Relaxed structures: SnGe11

In SnGe11, every Sn atom was replaced by Si or Pb. Each began in the structure of SnGe11, and the atoms and the lattice relaxed within its symmetry.

SnGe11 (P3m1), relaxed in PBEsol (our DFT code):
{"group": "P3m1", "cell": {"a": 4.05, "c": 20.071}, "sites": [["Ge", "1a", 0, 0, 0.1539], ["Ge", "1a", 0, 0, 0.3574], ["Ge", "1a", 0, 0, 0.4807], ["Ge", "1a", 0, 0, 0.6843], ["Ge", "1a", 0, 0, 0.8075], ["Ge", "1c", "2/3", "1/3", 0.194], ["Ge", "1c", "2/3", "1/3", 0.3173], ["Ge", "1c", "2/3", "1/3", 0.5209], ["Ge", "1c", "2/3", "1/3", 0.6441], ["Ge", "1c", "2/3", "1/3", 0.8477], ["Ge", "1c", "2/3", "1/3", 0.97], ["Sn", "1a", 0, 0, 0.0222]]}

SnGe11 (P3m1), relaxed in r2SCAN (our DFT code):
{"group": "P3m1", "cell": {"a": 4.052, "c": 20.1}, "sites": [["Ge", "1a", 0, 0, 0.1536], ["Ge", "1a", 0, 0, 0.3575], ["Ge", "1a", 0, 0, 0.4807], ["Ge", "1a", 0, 0, 0.6845], ["Ge", "1a", 0, 0, 0.8076], ["Ge", "1c", "2/3", "1/3", 0.1939], ["Ge", "1c", "2/3", "1/3", 0.3172], ["Ge", "1c", "2/3", "1/3", 0.521], ["Ge", "1c", "2/3", "1/3", 0.6441], ["Ge", "1c", "2/3", "1/3", 0.848], ["Ge", "1c", "2/3", "1/3", 0.9702], ["Sn", "1a", 0, 0, 0.0217]]}

SnGe11 (P3m1), relaxed in RPBE (SIESTA):
{"group": "P3m1", "cell": {"a": 4.203, "c": 20.76}, "sites": [["Ge", "1a", 0, 0, 0.1532], ["Ge", "1a", 0, 0, 0.3571], ["Ge", "1a", 0, 0, 0.4807], ["Ge", "1a", 0, 0, 0.6845], ["Ge", "1a", 0, 0, 0.8081], ["Ge", "1c", "2/3", "1/3", 0.1934], ["Ge", "1c", "2/3", "1/3", 0.3171], ["Ge", "1c", "2/3", "1/3", 0.5208], ["Ge", "1c", "2/3", "1/3", 0.6444], ["Ge", "1c", "2/3", "1/3", 0.8483], ["Ge", "1c", "2/3", "1/3", 0.9709], ["Sn", "1a", 0, 0, 0.0215]]}

SiGe11 (P3m1), relaxed in PBEsol (our DFT code):
{"group": "P3m1", "cell": {"a": 3.981, "c": 19.693}, "sites": [["Ge", "1a", 0, 0, 0.1433], ["Ge", "1a", 0, 0, 0.3534], ["Ge", "1a", 0, 0, 0.4786], ["Ge", "1a", 0, 0, 0.6885], ["Ge", "1a", 0, 0, 0.8137], ["Ge", "1c", "2/3", "1/3", 0.1859], ["Ge", "1c", "2/3", "1/3", 0.311], ["Ge", "1c", "2/3", "1/3", 0.521], ["Ge", "1c", "2/3", "1/3", 0.6462], ["Ge", "1c", "2/3", "1/3", 0.856], ["Ge", "1c", "2/3", "1/3", 0.9815], ["Si", "1a", 0, 0, 0.0207]]}

PbGe11 (P3m1), relaxed in PBEsol (our DFT code):
{"group": "P3m1", "cell": {"a": 4.06, "c": 20.296}, "sites": [["Ge", "1a", 0, 0, 0.1585], ["Ge", "1a", 0, 0, 0.3591], ["Ge", "1a", 0, 0, 0.4811], ["Ge", "1a", 0, 0, 0.6826], ["Ge", "1a", 0, 0, 0.8044], ["Ge", "1c", "2/3", "1/3", 0.1977], ["Ge", "1c", "2/3", "1/3", 0.3197], ["Ge", "1c", "2/3", "1/3", 0.5208], ["Ge", "1c", "2/3", "1/3", 0.643], ["Ge", "1c", "2/3", "1/3", 0.8441], ["Ge", "1c", "2/3", "1/3", 0.9648], ["Pb", "1a", 0, 0, 0.0243]]}

PbGe11 (P3m1), relaxed in RPBE (SIESTA):
{"group": "P3m1", "cell": {"a": 4.218, "c": 21.021}, "sites": [["Ge", "1a", 0, 0, 0.1582], ["Ge", "1a", 0, 0, 0.3592], ["Ge", "1a", 0, 0, 0.4814], ["Ge", "1a", 0, 0, 0.6826], ["Ge", "1a", 0, 0, 0.8047], ["Ge", "1c", "2/3", "1/3", 0.1974], ["Ge", "1c", "2/3", "1/3", 0.3199], ["Ge", "1c", "2/3", "1/3", 0.5208], ["Ge", "1c", "2/3", "1/3", 0.6431], ["Ge", "1c", "2/3", "1/3", 0.8442], ["Ge", "1c", "2/3", "1/3", 0.9653], ["Pb", "1a", 0, 0, 0.0234]]}
